Crystal record: SnTiVN4 (Cmc21)

SnTiVN4 was built from ZrTi2N4 (Cmcm) by replacing 50% of the Ti by V in an ordered pattern, then replacing Zr by Sn.

How was it computed?
Structure relaxed by r2SCAN in our DFT code. Relaxed separately: the hybrid HSE06 (our DFT code), PBEsol (our DFT code) and the machine-learned potential PET-OMat-S.

Computing times, on virtual CPUs of a shared AMD EPYC server
Method | k-points | One run
r2SCAN (our DFT code) | 11×11×3 | 1.9 min on 1 CPU
r2SCAN (GPAW) | 11×11×3 | not given
PBEsol (our DFT code) | 11×11×3 | 1.8 min on 1 CPU
TM (VASP) | 11×11×3 | not given
r2SCAN+SOC (our DFT code) | 11×11×3 | 3 min on 2 CPUs
HISS (our DFT code) | 10×10×3 | 73 s on 8 CPUs
HSE06 (our DFT code) | 10×10×3 | 66 s on 8 CPUs
PET-OMat-S | n/a | under 1 s on 1 CPU
PBEsol+DMFT (w2dynamics) | 12×12×4 | not given
One run is the wall time to compute the 14-atom cell from scratch, at fixed geometry with those k-points, plus any analysis of its bands, orbitals and charges, which differs between methods. DMFT's k-points and times are for primitive cells, which can have fewer atoms, and one run covers its bands and all the iterations of its loop.

HSE06 tends to make a metal's bands too wide and its moments too large, so a GGA is often nearer to measurement. The density of states is a broadened average over interpolated bands, and can be 20% or more from the value at the Fermi level itself. The k-mesh alone can make changes of about 3% in the density of states, so its trend here is hardly resolved.

Where are the atoms?
data_SnTiVN4
_symmetry_space_group_name_H-M 'Cmc21'
_symmetry_Int_Tables_number 36
_cell_length_a 2.91
_cell_length_b 9.632
_cell_length_c 10.233
_cell_angle_alpha 90
_cell_angle_beta 90
_cell_angle_gamma 90
loop_
_atom_site_label
_atom_site_fract_x
_atom_site_fract_y
_atom_site_fract_z
N1 0 0.003 0.5031
N2 0 0.5367 0.2615
N3 0 0.2666 0.3871
N4 0 0.2709 0.1158
V1 0 0.6199 0.4261
Ti1 0 0.6304 0.0605
Sn1 0 0.1278 0.7458

What is known of its stability?
At 0 K, PBEsol finds no imaginary vibration at the zone centre.

What does the calculation predict?
Property | r2SCAN | HSE06 | PBEsol | PET-OMat-S
Formation energy (eV/atom) | −0.668 | −0.522 | −0.643 | −0.544
Volume per atom (Å³) | 10.24 | 10.11 | 10.10 | 10.51
Bulk modulus (GPa) | n/a | n/a | n/a | 179
Density of states within 0.4 eV of E_F (states/eV per atom) | 0.30 | 0.16 | 0.32 | n/a
Highest phonon at Γ (cm⁻¹) | n/a | n/a | 684 | 658

It has no band gap in r2SCAN, and the states at the Fermi level are mainly V d. It has none in HISS or HSE06 either. The tight-binding model GFN1-xTB disagrees on the volume per atom, giving 8.12 Å³. Dynamical mean-field theory (PBEsol+DMFT in w2dynamics; U = 5.8 eV and J = 0.64 eV on V d; a static U of 6 eV on N p) describes the paramagnet at 600 K. Such results depend on U and J, and some true Mott insulators stay metals. The paramagnet is a Fermi liquid. It has a mass enhancement of 1.3 and no large unscreened d moment.